Relaxed structures: KTlCl2

Films of KTlCl2 with (11-20) faces were cut to different thicknesses. Each has the bulk's composition, and bare surfaces. Indices refer to the conventional cell of the ordered crystal (R3m). The in-plane lattice was held at the bulk's, and all atoms relaxed.

KTlCl2 (R3m), relaxed in r2SCAN:
{"group": "R3m", "cell": {"a": 4.38, "c": 23.184}, "sites": [["Cl", "3a", 0, 0, 0.4124], ["Cl", "3a", 0, 0, 0.5863], ["K", "3a", 0, 0, 0.9998], ["Tl", "3a", 0, 0, 0.8319]]}

The (11-20) surface of KTlCl2 (R3m), 4.3 Å film, relaxed in HSE06:
8
Lattice="8.1851 -0.0068 0 -2.4029 7.3061 0 0 0 15.169" pbc="T T F"
Tl 3.396 1.975 6.353
K -1.202 3.657 6.827
Cl 4.316 5.027 6.924
Cl 0.096 6.357 6.943
Cl 5.517 1.374 8.245
Cl 1.298 2.704 8.226
K -0.001 0.004 8.342
Tl 2.195 5.628 8.816

The (11-20) surface of KTlCl2 (R3m), 4.3 Å film, relaxed in PBEsol:
8
Lattice="8.0159 0.0003 0 -2.347 7.1363 0 0 0 15.169" pbc="T T F"
Tl 3.319 1.959 6.379
K -1.16 3.538 6.747
Cl 4.228 4.915 6.928
Cl 0.097 6.219 6.927
Cl 5.401 1.347 8.241
Cl 1.27 2.651 8.242
K -2.334 7.106 8.422
Tl 2.146 5.527 8.79

The (11-20) surface of KTlCl2 (R3m), 4.3 Å film, relaxed in r2SCAN:
8
Lattice="8.1308 0.0122 0 -2.37 7.2061 0 0 0 15.169" pbc="T T F"
Tl 3.384 1.962 6.331
K 6.945 3.597 6.741
Cl 4.286 4.987 6.925
Cl 0.117 6.277 6.972
Cl 5.471 1.384 8.244
Cl 1.302 2.674 8.197
K 5.76 7.2 8.428
Tl 2.199 5.565 8.838

The (11-20) surface of KTlCl2 (R3m), 6.5 Å film, relaxed in HSE06:
12
Lattice="8.1851 -0.0068 0 -2.4029 7.3061 0 0 0 17.338" pbc="T T F"
Tl 3.255 2.035 6.319
Cl 5.881 0.936 6.54
K -1.142 3.755 6.642
Cl -0.217 6.668 6.608
K 8.082 0.032 8.669
Cl 1.051 2.947 8.669
Cl 4.825 4.283 8.669
Tl 2.097 6.033 8.669
K -1.142 3.755 10.696
Cl -0.217 6.668 10.73
Cl 5.881 0.936 10.798
Tl 3.255 2.035 11.019

The (11-20) surface of KTlCl2 (R3m), 6.5 Å film, relaxed in PBEsol:
12
Lattice="8.0159 0.0003 0 -2.347 7.1363 0 0 0 17.338" pbc="T T F"
Tl 3.198 2.086 6.456
Cl 5.759 0.879 6.594
K -1.094 3.652 6.641
Cl -0.204 6.54 6.67
Cl 1.042 2.867 8.669
Cl 4.695 4.064 8.669
Tl 2.039 5.945 8.669
K 5.547 7.132 8.669
Cl 5.759 0.879 10.743
K -1.094 3.652 10.697
Cl -0.204 6.54 10.668
Tl 3.198 2.086 10.882

The (11-20) surface of KTlCl2 (R3m), 6.5 Å film, relaxed in r2SCAN:
12
Lattice="8.1308 0.0122 0 -2.37 7.2061 0 0 0 17.338" pbc="T T F"
Tl 3.245 2.107 6.406
Cl 5.84 0.901 6.576
K -1.101 3.69 6.617
Cl -0.204 6.612 6.65
Cl 1.05 2.884 8.669
Cl 4.793 4.13 8.669
Tl 2.084 5.997 8.669
K 5.631 7.214 8.669
K -1.101 3.69 10.721
Cl -0.204 6.612 10.688
Cl 5.84 0.901 10.762
Tl 3.245 2.107 10.932

The (11-20) surface of KTlCl2 (R3m), 8.7 Å film, relaxed in HSE06:
16
Lattice="8.1851 -0.0068 0 -2.4029 7.3061 0 0 0 19.5069" pbc="T T F"
Tl 3.252 2.095 6.355
Cl 5.866 0.921 6.626
K -1.128 3.75 6.592
Cl -0.203 6.677 6.601
Cl 4.8 4.283 8.522
K 8.128 0.002 8.647
Cl 1.001 2.954 8.607
Tl 2.084 6.036 8.628
Tl 3.285 2.383 10.879
K 6.927 3.655 10.86
Cl -0.2 6.607 10.899
Cl 6.001 0.63 10.985
K 0.074 0.097 12.915
Cl 0.998 3.024 12.906
Cl 4.664 4.574 12.881
Tl 2.051 5.749 13.152

The (11-20) surface of KTlCl2 (R3m), 8.7 Å film, relaxed in PBEsol:
16
Lattice="8.0159 0.0003 0 -2.347 7.1363 0 0 0 19.5069" pbc="T T F"
Tl 3.185 2.134 6.498
K -1.076 3.651 6.589
Cl 5.74 0.878 6.735
Cl -0.183 6.54 6.695
Cl 4.686 4.136 8.504
Cl 0.988 2.886 8.633
Tl 2.037 5.921 8.667
K 5.606 7.117 8.696
Tl 3.211 2.353 10.84
K 6.779 3.548 10.811
Cl -0.186 6.454 10.874
Cl 5.86 0.568 11.003
Cl 0.99 2.972 12.812
Cl 4.567 4.446 12.772
K 0.098 0.083 12.918
Tl 2.012 5.702 13.008

The (11-20) surface of KTlCl2 (R3m), 8.7 Å film, relaxed in r2SCAN:
16
Lattice="8.1308 0.0122 0 -2.37 7.2061 0 0 0 19.5069" pbc="T T F"
Tl 3.237 2.153 6.437
K -1.087 3.691 6.548
Cl 5.822 0.899 6.71
Cl -0.177 6.611 6.677
Cl 4.78 4.197 8.491
Cl 0.988 2.909 8.615
Tl 2.079 5.976 8.677
K 5.692 7.199 8.694
Tl 3.264 2.373 10.83
K 6.877 3.596 10.813
Cl -0.197 6.512 10.891
Cl 5.965 0.594 11.016
Cl 1.008 3.008 12.829
Cl 4.637 4.502 12.797
K 0.098 0.088 12.959
Tl 2.052 5.756 13.07

The (11-20) surface of KTlCl2 (R3m), 10.8 Å film, relaxed in HSE06:
20
Lattice="8.1851 -0.0068 0 -2.4029 7.3061 0 0 0 21.6759" pbc="T T F"
Tl 3.238 2.067 6.288
Cl -0.215 6.673 6.537
Cl 5.855 0.922 6.569
K -1.154 3.751 6.598
K 8.138 0.008 8.606
Cl 1.018 2.961 8.579
Cl 4.808 4.28 8.582
Tl 2.073 6.054 8.608
Cl 6.014 0.668 10.838
Tl 3.306 2.384 10.838
K -1.175 3.659 10.838
Cl -0.259 6.658 10.838
K 8.138 0.008 13.07
Cl 1.018 2.961 13.097
Cl 4.808 4.28 13.094
Tl 2.073 6.054 13.068
Cl 5.855 0.922 15.107
K -1.154 3.751 15.078
Cl -0.215 6.673 15.139
Tl 3.238 2.067 15.388

The (11-20) surface of KTlCl2 (R3m), 10.8 Å film, relaxed in PBEsol:
20
Lattice="8.0159 0.0003 0 -2.347 7.1363 0 0 0 21.6759" pbc="T T F"
Tl 3.184 2.126 6.484
K -1.092 3.656 6.627
Cl -0.185 6.546 6.647
Cl 5.735 0.878 6.69
Cl 1.004 2.888 8.648
Cl 4.693 4.122 8.593
K 5.611 7.124 8.649
Tl 2.022 5.938 8.67
Cl 5.867 0.635 10.838
Tl 3.226 2.326 10.838
K -1.161 3.557 10.838
Cl -0.251 6.511 10.838
Cl 1.004 2.888 13.028
Tl 2.022 5.938 13.006
K 5.611 7.124 13.027
Cl 4.693 4.122 13.082
Cl 5.735 0.878 14.986
K -1.092 3.656 15.049
Cl -0.185 6.546 15.029
Tl 3.184 2.126 15.192

The (11-20) surface of KTlCl2 (R3m), 10.8 Å film, relaxed in r2SCAN:
20
Lattice="8.1308 0.0122 0 -2.37 7.2061 0 0 0 21.6759" pbc="T T F"
Tl 3.235 2.147 6.411
K -1.103 3.695 6.583
Cl -0.18 6.617 6.611
Cl 5.816 0.901 6.651
Cl 1.008 2.911 8.628
Cl 4.786 4.183 8.576
K 5.699 7.206 8.628
Tl 2.064 5.994 8.66
Cl 5.971 0.654 10.838
Tl 3.276 2.354 10.838
K -1.174 3.59 10.838
Cl -0.268 6.572 10.838
Cl 1.008 2.911 13.048
Tl 2.064 5.994 13.016
K 5.699 7.206 13.048
Cl 4.786 4.183 13.1
Cl 5.816 0.901 15.025
K -1.103 3.695 15.092
Cl -0.18 6.617 15.065
Tl 3.235 2.147 15.264
